Orthorhombic Li2SrTaNbO7 from first principles

This crystal was built from Li2SrNb2O7 (I4/mmm) by making a 1 + 1 superlattice of Nb and Ta (001) planes, then rearranging the Ta and Nb atoms into a pattern of space group Cmcm.

How was it computed?
We optimised the atoms and lattice with plane-wave PBEsol in VASP, keeping the symmetry. We then ran the hybrid HSE06@PBE (GPAW) on the result. For comparison we relaxed it with the machine-learned potential SevenNet-l3i5.

Computing times, on virtual CPUs of a shared server
Method | k-points | One run
PBEsol (VASP) | 4×4×4 | not given
HSE06@PBE (GPAW) | 2×2×2 | 3.8 min on 6 CPUs
SevenNet-l3i5 | n/a | 2.5 s on 1 CPU
One run is the wall time to compute the 24-atom cell from scratch, at fixed geometry with those k-points, plus any analysis of its bands, orbitals and charges, which differs between methods.

Where are the atoms?
{"space_group": "Cmcm (No. 63)", "abc_angstrom": [5.583, 18.081, 5.582], "angles": [90, 90, 90], "sites": [["Li", "8e", 0.2529, 0, 0], ["O", "16h", 0.2497, 0.1453, 0.0003], ["O", "4c", 0, 0.4693, 0.25], ["O", "4c", 0, 0.0312, 0.25], ["O", "4c", 0, 0.2503, 0.25], ["Sr", "4c", 0, 0.25, 0.75], ["Ta", "4c", 0, 0.3648, 0.25], ["Nb", "4c", 0, 0.1343, 0.25]]}

What is known of its stability?
At 0 K, SevenNet-l3i5 finds it unstable, with imaginary vibration at the zone centre (down to 90i cm⁻¹).

What does the calculation predict?
Band gap (eV): PBEsol gives 1.81, HSE06@PBE gives 3.77
Formation energy (eV/atom): PBEsol gives −2.842, SevenNet-l3i5 gives −2.707
Volume per atom (Å³): PBEsol gives 11.74, SevenNet-l3i5 gives 12.33
Harmonic-mean electron mass (m_e): PBEsol gives 0.414

In PBEsol the gap is direct in this ordered cell; the valence edge is mainly O p; the conduction edge is mainly Nb d and Ta d. mBJ in the program VASP has no result, as it failed a test of convergence.